Relaxed structures: Cs2K2HgSb2

In Cs2K2HgSb2, one Hg atom in 4 was replaced by Ag or Tl. All runs used one cell of 28 atoms, in which the atoms and the lattice relaxed.

Cs2K2HgSb2 (R-3m), relaxed in r2SCAN (our DFT code):
{"group": "R-3m", "cell": {"a": 6.174, "c": 32.128}, "sites": [["Cs", "6c", 0, 0, 0.2047], ["Hg", "3a", 0, 0, 0], ["K", "6c", 0, 0, 0.3812], ["Sb", "6c", 0, 0, 0.0828]]}

Cs2K2HgSb2 (R-3m), relaxed in r2SCAN+D3(BJ) (our DFT code):
{"group": "R-3m", "cell": {"a": 6.097, "c": 31.982}, "sites": [["Cs", "6c", 0, 0, 0.204], ["Hg", "3a", 0, 0, 0], ["K", "6c", 0, 0, 0.3804], ["Sb", "6c", 0, 0, 0.0829]]}

Ag substituting for Hg in Cs2K2HgSb2 (R-3m), 1 in 4, spin-polarized, relaxed in r2SCAN (our DFT code):
{"group": "R-3m", "cell": {"a": 12.286, "c": 32.186}, "sites": [["Ag", "3a", 0, 0, 0], ["Cs", "6c", 0, 0, 0.2057], ["Cs", "18h", 0.0029, 0.5014, 0.7958], ["Hg", "9e", 0, 0.5, 0], ["K", "6c", 0, 0, 0.3814], ["K", "18h", 0.005, 0.5025, 0.6214], ["Sb", "6c", 0, 0, 0.0816], ["Sb", "18h", 0.0008, 0.5004, 0.0825]]}

Ag substituting for Hg in Cs2K2HgSb2 (R-3m), 1 in 4, spin-polarized, relaxed in PBEsol (our DFT code):
{"group": "R-3m", "cell": {"a": 12.137, "c": 31.579}, "sites": [["Ag", "3a", 0, 0, 0], ["Cs", "6c", 0, 0, 0.2059], ["Cs", "18h", 0.0034, 0.5017, 0.7955], ["Hg", "9e", 0, 0.5, 0], ["K", "6c", 0, 0, 0.3825], ["K", "18h", 0.006, 0.503, 0.6206], ["Sb", "6c", 0, 0, 0.0827], ["Sb", "18h", 0.0008, 0.5004, 0.0837]]}

Ag substituting for Hg in Cs2K2HgSb2 (R-3m), 1 in 4, spin-polarized, relaxed in r2SCAN+D3(BJ) (our DFT code):
{"group": "R-3m", "cell": {"a": 12.135, "c": 32.029}, "sites": [["Ag", "3a", 0, 0, 0], ["Cs", "6c", 0, 0, 0.2049], ["Cs", "18h", 0.0028, 0.5014, 0.7963], ["Hg", "9e", 0, 0.5, 0], ["K", "6c", 0, 0, 0.3804], ["K", "18h", 0.0049, 0.5024, 0.6221], ["Sb", "6c", 0, 0, 0.0818], ["Sb", "18h", 0.0007, 0.5004, 0.0826]]}

Ag substituting for Hg in Cs2K2HgSb2 (R-3m), 1 in 4, spin-polarized, relaxed in HSE06 (VASP):
{"group": "R-3m", "cell": {"a": 12.38, "c": 32.057}, "sites": [["Ag", "3a", 0, 0, 0], ["Cs", "6c", 0, 0, 0.207], ["Cs", "18h", 0.0028, 0.5014, 0.7947], ["Hg", "9e", 0, 0.5, 0], ["K", "6c", 0, 0, 0.385], ["K", "18h", 0.0035, 0.5018, 0.6187], ["Sb", "6c", 0, 0, 0.082], ["Sb", "18h", 0.0009, 0.5004, 0.083]]}

Tl substituting for Hg in Cs2K2HgSb2 (R-3m), 1 in 4, spin-polarized, relaxed in r2SCAN (our DFT code):
{"group": "R-3m", "cell": {"a": 12.387, "c": 32.141}, "sites": [["Cs", "6c", 0, 0, 0.2048], ["Cs", "18h", 0.0024, 0.5012, 0.2049], ["Hg", "9e", 0, 0.5, 0], ["K", "6c", 0, 0, 0.3813], ["K", "18h", 0.0048, 0.5024, 0.3819], ["Sb", "6c", 0, 0, 0.0844], ["Sb", "18h", 0.0005, 0.5002, 0.9171], ["Tl", "3a", 0, 0, 0]]}

Tl substituting for Hg in Cs2K2HgSb2 (R-3m), 1 in 4, spin-polarized, relaxed in PBEsol (our DFT code):
{"group": "R-3m", "cell": {"a": 12.236, "c": 31.717}, "sites": [["Cs", "6c", 0, 0, 0.206], ["Cs", "18h", 0.0023, 0.5012, 0.2048], ["Hg", "9e", 0, 0.5, 0], ["K", "6c", 0, 0, 0.3825], ["K", "18h", 0.0059, 0.503, 0.3833], ["Sb", "6c", 0, 0, 0.0855], ["Sb", "18h", 0.0001, 0.5001, 0.0837], ["Tl", "3a", 0, 0, 0]]}

Tl substituting for Hg in Cs2K2HgSb2 (R-3m), 1 in 4, spin-polarized, relaxed in r2SCAN+D3(BJ) (our DFT code):
{"group": "R-3m", "cell": {"a": 12.235, "c": 31.991}, "sites": [["Cs", "6c", 0, 0, 0.2041], ["Cs", "18h", 0.0024, 0.5012, 0.2042], ["Hg", "9e", 0, 0.5, 0], ["K", "6c", 0, 0, 0.3806], ["K", "18h", 0.0047, 0.5023, 0.3811], ["Sb", "6c", 0, 0, 0.0845], ["Sb", "18h", 0.0005, 0.5002, 0.917], ["Tl", "3a", 0, 0, 0]]}

Tl substituting for Hg in Cs2K2HgSb2 (R-3m), 1 in 4, spin-polarized, relaxed in HSE06 (our DFT code):
{"group": "R-3m", "cell": {"a": 12.509, "c": 32.049}, "sites": [["Cs", "6c", 0, 0, 0.2055], ["Cs", "18h", 0.0028, 0.5014, 0.206], ["Hg", "9e", 0, 0.5, 0], ["K", "6c", 0, 0, 0.3848], ["K", "18h", 0.007, 0.5035, 0.3853], ["Sb", "6c", 0, 0, 0.0839], ["Sb", "18h", 0.0007, 0.5004, 0.9167], ["Tl", "3a", 0, 0, 0]]}
